Computed properties of Y3Au4Cd4 (Immm)

Y3Au4Cd4 was built from Y3Cu4Cd4 (Immm; itself made from Y3Cu4Sn4 by substitution) by replacing Cu by Au.

Method
We optimised the atoms and lattice with plane-wave PBEsol in VASP, keeping the symmetry. For comparison we relaxed it with the machine-learned potential SevenNet-0.

Computing times, on virtual CPUs of a shared server
Method | k-points | One run
PBEsol (VASP) | 7×7×7 | 2 min on 12 CPUs
SevenNet-0 | n/a | under 1 s on 1 CPU
One run is the wall time to compute the 11-atom cell from scratch, at fixed geometry with those k-points, plus any analysis of its bands, orbitals and charges, which differs between methods.

A machine-learned potential finds that this structure, once disturbed, distorts and gains at least 96 meV per atom. The density of states is a broadened average over interpolated bands, and can be 20% or more from the value at the Fermi level itself.

Structure
The crystal is orthorhombic (Immm). Its primitive cell in JSON:
{"lattice_angstrom": [[-4.2548, 0.0, 0.0], [0.0, 7.5602, 0.0], [2.1274, -3.7801, -7.552]], "species": ["Au", "Au", "Au", "Au", "Y", "Y", "Y", "Cd", "Cd", "Cd", "Cd"], "fractional": [[0.3295, 0.1163, 0.659], [0.3295, 0.5427, 0.659], [0.6705, 0.4573, 0.341], [0.6705, 0.8837, 0.341], [0.0, 0.5, 0.0], [0.1385, 0.1385, 0.277], [0.8615, 0.8615, 0.723], [0.2089, 0.7089, 0.4177], [0.7911, 0.2911, 0.5823], [0.5, 0.8171, 0.0], [0.5, 0.1829, 0.0]]}

Stability
At 0 K, SevenNet-0 finds it unstable, with imaginary vibration at the zone centre (down to 26i cm⁻¹).

Properties
Method | Formation energy (eV/atom) | Volume per atom (Å³) | Density of states within 0.4 eV of E_F (states/eV per atom)
PBEsol | −0.432 | 22.08 | 0.65
SevenNet-0 | −0.495 | 23.38 | n/a

It has no band gap in PBEsol.